Crystal record: Eu2Rh4Pt3In16 (Cmmm)

The starting structure is that of Dy2Pt7In16 (Cmmm), with Dy replaced by Eu, and the Pt on one of its sites replaced by Rh.

VASP relaxed the atoms and the lattice in PBE+U, with PBE PAW potentials (Rh_pv, In_d, Eu, Pt), a 520 eV cutoff, Gaussian smearing of 0.1 eV, U = 6 eV on Eu f and 3×3×6 k-points along the computed cell's own vectors. The spins are collinear and spin–orbit coupling is left out, so no moment has an orbital part. An atom's moment is the part within a sphere round it, so the atoms' moments needn't add up to the cell's. In a test, a search of spin orders like the one below ended with antiparallel spins for three in four known antiferromagnets, and with parallel ones for seven in eight ferromagnets.

Computing times, on virtual CPUs of a shared Intel Xeon server
Method | k-points | Work | Runs | Total CPU time
PBE+U (VASP) | 3×3×6 | 1 cell of 25 atoms, relaxed | 4 | 29 h
A total includes any relaxation, mostly from another method's geometry, and further runs for band edges, spin states, other properties or references, whose cells and meshes can differ.

The PBE+U formation energy is against the pure elements, each relaxed by the same method, and has no fitted corrections. In a test on known compounds, such values lay typically 0.05 eV per atom from measured enthalpies, and over 0.18 in one case of ten. It doesn't show whether the crystal is stable against other compounds.

Net spin moment of the 25-atom cell: PBE+U gives 14.34 μB
Formation energy: PBE+U gives −0.402 eV/atom
Volume: PBE+U gives 22.63 Å³ per atom

In PBE+U the state given has parallel spins, and no gap or one of under 0.1 eV. Its spins started with sizes of 7 μB on Eu. The crystal was first relaxed from a start with parallel spins, and one other pattern of signs was then tried at that geometry. The first state is the one given. The other had antiparallel spins that cancel, and lay 5 meV per atom of Eu above it. So small a difference leaves the true order open. The relaxation kept the symmetry of the atoms and their starting spins. Any distortions of under 0.02 Å were then averaged out.

The crystal is orthorhombic (Cmmm). Its 25-atom cell in POSCAR format:
Eu2Rh4Pt3In16
1.0
6.1726 -10.183 0
6.1726 10.183 0
0 0 4.5011
Rh In Eu Pt
4 16 2 3
Direct
0.3441 0.1111 0
0.6559 0.8889 0
0.1111 0.3441 0
0.8889 0.6559 0
0.3629 0.3629 0
0.6371 0.6371 0
0.4818 0.2563 0.5
0.5182 0.7437 0.5
0.2563 0.4818 0.5
0.7437 0.5182 0.5
0.59 0.1419 0
0.41 0.8581 0
0.1419 0.59 0
0.8581 0.41 0
0.707 0.0357 0.5
0.293 0.9643 0.5
0.0357 0.707 0.5
0.9643 0.293 0.5
0.0818 0.9182 0
0.9182 0.0818 0
0.1653 0.1653 0.5
0.8347 0.8347 0.5
0.5 0.5 0.5
0.7234 0.2766 0.5
0.2766 0.7234 0.5

Spin moments in μB, in the same order of atoms:
PBE+U: 0.00 0.00 0.00 0.00 0.00 0.00 0.00 0.00 0.00 0.00 0.00 0.00 0.00 0.00 0.00 0.00 0.00 0.00 0.00 0.00 6.73 6.73 0.00 0.00 0.00